Relaxed structures: BaSrIn4As4

One point defect at a time was put into BaSrIn4As4: As vacancy (site 2 of 2); Ba interstitial; Li interstitial. The perfect cell has 30 atoms. Its lattice was held, and the atoms relaxed.

A neutral As vacancy (site 2 of 2) in BaSrIn4As4 (P-3m1), 30-atom cell, spin-polarized, relaxed in PBE (VASP):
{"group": "P31m", "cell": {"a": 7.528, "c": 18.572}, "sites": [["As", "1a", 0, 0, 0.387], ["As", "2b", "1/3", "2/3", 0.1112], ["As", "2b", "1/3", "2/3", 0.3784], ["As", "3c", 0, 0.6664, 0.6175], ["As", "3c", 0, 0.6703, 0.897], ["Ba", "3c", 0, 0.335, 0.4983], ["In", "1a", 0, 0, 0.6785], ["In", "1a", 0, 0, 0.8315], ["In", "2b", "1/3", "2/3", 0.6794], ["In", "2b", "1/3", "2/3", 0.8333], ["In", "3c", 0, 0.6738, 0.3182], ["In", "3c", 0, 0.706, 0.1635], ["Sr", "3c", 0, 0.3462, 0.003]]}

A neutral Ba interstitial in BaSrIn4As4 (P-3m1), 30-atom cell, relaxed in PBE (VASP):
{"group": "P31m", "cell": {"a": 7.528, "c": 18.572}, "sites": [["As", "3c", 0, 0.3388, 0.8928], ["As", "3c", 0, 0.3398, 0.6182], ["As", "3c", 0, 0.7041, 0.1036], ["As", "3c", 0, 0.7086, 0.3852], ["Ba", "1a", 0, 0, 0.2451], ["Ba", "1a", 0, 0, 0.5148], ["Ba", "2b", "1/3", "2/3", 0.4989], ["In", "3c", 0, 0.3894, 0.1654], ["In", "3c", 0, 0.3904, 0.3263], ["In", "3c", 0, 0.6691, 0.8301], ["In", "3c", 0, 0.6702, 0.6789], ["Sr", "1a", 0, 0, 0.9865], ["Sr", "2b", "1/3", "2/3", 0]]}

A neutral Li interstitial in BaSrIn4As4 (P-3m1), 30-atom cell, relaxed in PBE (VASP):
{"group": "P31m", "cell": {"a": 7.528, "c": 18.572}, "sites": [["As", "3c", 0, 0.334, 0.8936], ["As", "3c", 0, 0.3369, 0.6168], ["As", "3c", 0, 0.6683, 0.1053], ["As", "3c", 0, 0.6886, 0.3821], ["Ba", "1a", 0, 0, 0.509], ["Ba", "2b", "1/3", "2/3", 0.4989], ["In", "3c", 0, 0.3361, 0.1671], ["In", "3c", 0, 0.3675, 0.3206], ["In", "3c", 0, 0.6673, 0.8304], ["In", "3c", 0, 0.6685, 0.6783], ["Li", "1a", 0, 0, 0.2958], ["Sr", "1a", 0, 0, 0.9972], ["Sr", "2b", "1/3", "2/3", 0.9982]]}
